Relaxed structures: Sc2InN3

In Sc2InN3, a fraction x of the In atoms was replaced by Al. Every composition used one cell of 12 atoms with 2 of these sites, and the atoms and the lattice relaxed.

Sc2InN3 (I4/mmm), relaxed in HSE06:
{"group": "I4/mmm", "cell": {"a": 3.208, "c": 13.673}, "sites": [["In", "2a", 0, 0, 0], ["N", "2b", 0, 0, 0.5], ["N", "4e", 0, 0, 0.171], ["Sc", "4e", 0, 0, 0.3323]]}

Sc2InN3 (I4/mmm), relaxed in r2SCAN:
{"group": "I4/mmm", "cell": {"a": 3.215, "c": 13.722}, "sites": [["In", "2a", 0, 0, 0], ["N", "2b", 0, 0, 0.5], ["N", "4e", 0, 0, 0.1711], ["Sc", "4e", 0, 0, 0.3321]]}

Sc4AlInN6 (Cmmm), relaxed in HSE06:
{"group": "Cmmm", "cell": {"a": 4.468, "b": 13.339, "c": 4.462}, "sites": [["Al", "2a", 0, 0, 0], ["In", "2c", 0, 0.5, 0.5], ["N", "2b", 0, 0.5, 0], ["N", "2d", 0, 0, 0.5], ["N", "4i", 0, 0.1565, 0], ["N", "4j", 0, 0.3278, 0.5], ["Sc", "4i", 0, 0.3365, 0], ["Sc", "4j", 0, 0.1643, 0.5]]}

Sc4AlInN6 (Cmmm), relaxed in PBEsol:
{"group": "Cmmm", "cell": {"a": 4.453, "b": 13.333, "c": 4.447}, "sites": [["Al", "2a", 0, 0, 0], ["In", "2c", 0, 0.5, 0.5], ["N", "2b", 0, 0.5, 0], ["N", "2d", 0, 0, 0.5], ["N", "4i", 0, 0.1572, 0], ["N", "4j", 0, 0.327, 0.5], ["Sc", "4i", 0, 0.3359, 0], ["Sc", "4j", 0, 0.1648, 0.5]]}

Sc4AlInN6 (Cmmm), relaxed in r2SCAN:
{"group": "Cmmm", "cell": {"a": 4.478, "b": 13.376, "c": 4.472}, "sites": [["Al", "2a", 0, 0, 0], ["In", "2c", 0, 0.5, 0.5], ["N", "2b", 0, 0.5, 0], ["N", "2d", 0, 0, 0.5], ["N", "4i", 0, 0.1561, 0], ["N", "4j", 0, 0.3276, 0.5], ["Sc", "4i", 0, 0.3364, 0], ["Sc", "4j", 0, 0.1644, 0.5]]}
